Relaxed structures: NaZnSb

In NaZnSb, every Na atom was replaced by Li or Hg. Each began in the structure of NaZnSb, and the atoms and the lattice relaxed within its symmetry.

NaZnSb (P4/nmm), relaxed in PBE (VASP):
{"group": "P4/nmm", "origin": 2, "cell": {"a": 4.476, "c": 7.505}, "sites": [["Na", "2c", 0.25, 0.25, 0.3428], ["Sb", "2c", 0.25, 0.25, 0.7768], ["Zn", "2a", 0.25, 0.75, 0]]}

LiZnSb (P4/nmm), relaxed in PBE (VASP):
{"group": "P4/nmm", "origin": 2, "cell": {"a": 4.317, "c": 6.806}, "sites": [["Li", "2c", 0.25, 0.25, 0.3213], ["Sb", "2c", 0.25, 0.25, 0.7423], ["Zn", "2a", 0.25, 0.75, 0]]}

HgZnSb (P4/nmm), relaxed in PBE (VASP):
{"group": "P4/nmm", "origin": 2, "cell": {"a": 3.896, "c": 10.546}, "sites": [["Hg", "2c", 0.25, 0.25, 0.4111], ["Sb", "2c", 0.25, 0.25, 0.813], ["Zn", "2a", 0.25, 0.75, 0]]}

HgZnSb (P4/nmm), held on the lattice of NaZnSb, relaxed in r2SCAN (VASP):
{"group": "P4/nmm", "origin": 2, "cell": {"a": 4.427, "c": 7.425}, "sites": [["Hg", "2c", 0.25, 0.25, 0.3657], ["Sb", "2c", 0.25, 0.25, 0.7756], ["Zn", "2a", 0.25, 0.75, 0]]}

HgZnSb (P4/nmm), held on the lattice of NaZnSb, relaxed in PBE (VASP):
{"group": "P4/nmm", "origin": 2, "cell": {"a": 4.476, "c": 7.505}, "sites": [["Hg", "2c", 0.25, 0.25, 0.3546], ["Sb", "2c", 0.25, 0.25, 0.77], ["Zn", "2a", 0.25, 0.75, 0]]}
